Relaxed structures: WMoSe4

Biaxial strain was applied to a sheet of WMoSe4 in its plane. Positive strain is tensile. Only the atoms relaxed in the strained cells.

A sheet of WMoSe4, relaxed in rSCAN (GPAW):
6
Lattice="5.7357 0 0 0 3.3108 0 0 0 16.3622" pbc="T T F"
Se 3.824 0 6.526
Se 0.954 1.655 6.523
Mo 1.905 0 8.181
W 4.786 1.655 8.181
Se 3.824 0 9.836
Se 0.954 1.655 9.839

A sheet of WMoSe4, +1% biaxial strain in its plane, relaxed in rSCAN (GPAW):
6
Lattice="5.7933 0 0 0 3.3439 0 0 0 16.3622" pbc="T T F"
Se 3.864 0 6.537
Se 0.962 1.672 6.534
Mo 1.924 0 8.181
W 4.834 1.672 8.181
Se 3.864 0 9.825
Se 0.962 1.672 9.828

A sheet of WMoSe4, +2% biaxial strain in its plane, relaxed in rSCAN (GPAW):
6
Lattice="5.8506 0 0 0 3.377 0 0 0 16.3622" pbc="T T F"
Se 3.903 0 6.548
Se 0.971 1.688 6.545
Mo 1.942 0 8.181
W 4.883 1.688 8.181
Se 3.903 0 9.814
Se 0.971 1.688 9.817

A sheet of WMoSe4, +3% biaxial strain in its plane, relaxed in rSCAN (GPAW):
6
Lattice="5.908 0 0 0 3.4101 0 0 0 16.3622" pbc="T T F"
Se 3.943 0 6.559
Se 0.979 1.705 6.555
Mo 1.961 0 8.181
W 4.931 1.705 8.181
Se 3.943 0 9.803
Se 0.979 1.705 9.807
